Ga2Al3P3N2 (R3m)

This crystal was modelled from Ga2Al3P3As2 (R3m; itself made from AlP by substitution) by replacing As by N.

How was it computed?
The geometry is from r2SCAN (our DFT code, 500 eV cutoff) under symmetry constraints. Single-point runs followed with the hybrid HSE03+SOC (our DFT code). Values from the hybrid HSE06 (our DFT code) and PBEsol (our DFT code) follow a separate relaxation.

Computing times, on virtual CPUs of a shared Intel Xeon server
Method | k-points | One run
r2SCAN (our DFT code) | 7×7×7 | 3 min on 1 CPU
PBEsol (our DFT code) | 7×7×7 | 81 s on 1 CPU
v2-sregTM (VASP) | 7×7×7 | not given
r2SCAN+SOC (our DFT code) | 7×7×7 | 5.4 min on 1 CPU
HSE03+SOC (our DFT code) | 4×4×4 | 5.3 min on 4 CPUs
HSE06 (our DFT code) | 7×7×7 | 1.8 min on 6 CPUs
One run is the wall time to compute the 10-atom cell from scratch, at fixed geometry with those k-points, plus any analysis of its bands, orbitals and charges, which differs between methods.

The formation energy's elemental references include orthorhombic P. HSE03 is the screened hybrid HSE with about the range that was first printed for it, which is shorter than HSE06's.

Where are the atoms?
The crystal is trigonal, R3m (No. 160, hexagonal axes), with a = 3.577 Å, c = 44.347 Å. Its sites are Al 3a (0, 0, 0.6009), 3a (0, 0, 0.8042), 3a (0, 0, 0.3964); P 3a (0, 0, 0.8571), 3a (0, 0, 0.4494), 3a (0, 0, 0.0418); Ga 3a (0, 0, 0.9891), 3a (0, 0, 0.2120); N 3a (0, 0, 0.6430), 3a (0, 0, 0.2562).

What is known of its stability?
At 0 K, r2SCAN finds no imaginary vibration at the zone centre.

What does the calculation predict?
Property | Method and value
Band gap (eV) | r2SCAN gives 0.00, HSE06 gives 0.25, PBEsol gives 0.00, HSE03+SOC gives 0.12
Formation energy (eV/atom) | r2SCAN gives −0.549, HSE06 gives −0.495, PBEsol gives −0.441
Volume per atom (Å³) | r2SCAN gives 16.38, HSE06 gives 16.35, PBEsol gives 16.31
Highest TO phonon at Γ (cm⁻¹) | r2SCAN gives 729, PBEsol gives 704

It has no band gap in r2SCAN.